Relaxed structures: InAl2N3

A uniaxial stress strained InAl2N3 along [001]. Positive strain is tensile. Indices refer to the conventional cell of the ordered crystal (Cmc21). The atoms and the rest of the lattice relaxed, so that the only stress is the imposed one.

InAl2N3 (Cmc21), -1.5% uniaxial strain along [001], relaxed in r2SCAN (VASP):
{"group": "Cmc2_1", "cell": {"a": 3.239, "b": 17.241, "c": 5.075}, "sites": [["Al", "4a", 0, 0.1032, 0.0031], ["Al", "4a", 0, 0.4507, 0.0029], ["In", "4a", 0, 0.2154, 0.5116], ["N", "4a", 0, 0.0954, 0.6285], ["N", "4a", 0, 0.2084, 0.0877], ["N", "4a", 0, 0.4453, 0.6263]]}

InAl2N3 (Cmc21), -1.5% uniaxial strain along [001], relaxed in PBEsol (VASP):
{"group": "P2_1", "cell": {"a": 3.244, "b": 5.085, "c": 8.758, "beta": 100.67}, "sites": [["Al", "2a", 0.1034, 0.0032, 0.2068], ["Al", "2a", 0.4504, 0.0028, 0.9009], ["In", "2a", 0.2157, 0.5105, 0.4312], ["N", "2a", 0.0957, 0.6284, 0.1915], ["N", "2a", 0.209, 0.0889, 0.4181], ["N", "2a", 0.4451, 0.6262, 0.8901]]}

InAl2N3 (Cmc21), -0.75% uniaxial strain along [001], relaxed in r2SCAN (VASP):
{"group": "Cmc2_1", "cell": {"a": 3.234, "b": 17.208, "c": 5.114}, "sites": [["Al", "4a", 0, 0.1033, 0.0024], ["Al", "4a", 0, 0.4506, 0.0026], ["In", "4a", 0, 0.2155, 0.509], ["N", "4a", 0, 0.0956, 0.6297], ["N", "4a", 0, 0.2085, 0.0889], ["N", "4a", 0, 0.4453, 0.6274]]}

InAl2N3 (Cmc21), -0.75% uniaxial strain along [001], relaxed in PBEsol (VASP):
{"group": "P2_1", "cell": {"a": 3.239, "b": 5.124, "c": 8.741, "beta": 100.68}, "sites": [["Al", "2a", 0.1035, 0.0025, 0.2069], ["Al", "2a", 0.4504, 0.0024, 0.9008], ["In", "2a", 0.2157, 0.508, 0.4314], ["N", "2a", 0.0959, 0.6296, 0.1918], ["N", "2a", 0.209, 0.0902, 0.4182], ["N", "2a", 0.4451, 0.6273, 0.8901]]}

InAl2N3 (Cmc21), +0.75% uniaxial strain along [001], relaxed in r2SCAN (VASP):
{"group": "Cmc2_1", "cell": {"a": 3.224, "b": 17.147, "c": 5.191}, "sites": [["Al", "4a", 0, 0.1034, 0.0014], ["Al", "4a", 0, 0.4505, 0.0022], ["In", "4a", 0, 0.2157, 0.5043], ["N", "4a", 0, 0.0959, 0.6317], ["N", "4a", 0, 0.2086, 0.0913], ["N", "4a", 0, 0.4453, 0.6292]]}

InAl2N3 (Cmc21), +0.75% uniaxial strain along [001], relaxed in PBEsol (VASP):
{"group": "P2_1", "cell": {"a": 3.229, "b": 5.201, "c": 8.709, "beta": 100.68}, "sites": [["Al", "2a", 0.1036, 0.0014, 0.2072], ["Al", "2a", 0.4503, 0.0019, 0.9005], ["In", "2a", 0.216, 0.5034, 0.4317], ["N", "2a", 0.0962, 0.6316, 0.1925], ["N", "2a", 0.2091, 0.0925, 0.4184], ["N", "2a", 0.4451, 0.6292, 0.8901]]}

InAl2N3 (Cmc21), +1.5% uniaxial strain along [001], relaxed in r2SCAN (VASP):
{"group": "Cmc2_1", "cell": {"a": 3.22, "b": 17.117, "c": 5.23}, "sites": [["Al", "4a", 0, 0.1035, 0.001], ["Al", "4a", 0, 0.4504, 0.0023], ["In", "4a", 0, 0.2158, 0.5018], ["N", "4a", 0, 0.0961, 0.6327], ["N", "4a", 0, 0.2087, 0.0921], ["N", "4a", 0, 0.4452, 0.6301]]}

InAl2N3 (Cmc21), +1.5% uniaxial strain along [001], relaxed in PBEsol (VASP):
{"group": "P2_1", "cell": {"a": 3.224, "b": 5.24, "c": 8.695, "beta": 100.68}, "sites": [["Al", "2a", 0.1036, 0.0009, 0.2073], ["Al", "2a", 0.4502, 0.0018, 0.9004], ["In", "2a", 0.2161, 0.5012, 0.4319], ["N", "2a", 0.0964, 0.6326, 0.1929], ["N", "2a", 0.2091, 0.0935, 0.4185], ["N", "2a", 0.4451, 0.63, 0.8901]]}

InAl2N3 (Cmc21), +1.5% uniaxial strain along [001], other dimensions held, relaxed in r2SCAN (VASP):
{"group": "Cmc2_1", "cell": {"a": 3.229, "b": 17.177, "c": 5.23}, "sites": [["Al", "4a", 0, 0.1035, 0.0011], ["Al", "4a", 0, 0.4504, 0.0024], ["In", "4a", 0, 0.2159, 0.5025], ["N", "4a", 0, 0.0962, 0.6323], ["N", "4a", 0, 0.2087, 0.092], ["N", "4a", 0, 0.4453, 0.6297]]}

InAl2N3 (Cmc21), +1.5% uniaxial strain along [001], other dimensions held, relaxed in PBEsol (VASP):
{"group": "P2_1", "cell": {"a": 3.234, "b": 5.24, "c": 8.724, "beta": 100.68}, "sites": [["Al", "2a", 0.1037, 0.999, 0.2073], ["Al", "2a", 0.4502, 0.9981, 0.9004], ["In", "2a", 0.216, 0.4981, 0.4321], ["N", "2a", 0.0965, 0.3678, 0.193], ["N", "2a", 0.2093, 0.9066, 0.4184], ["N", "2a", 0.4451, 0.3704, 0.8903]]}
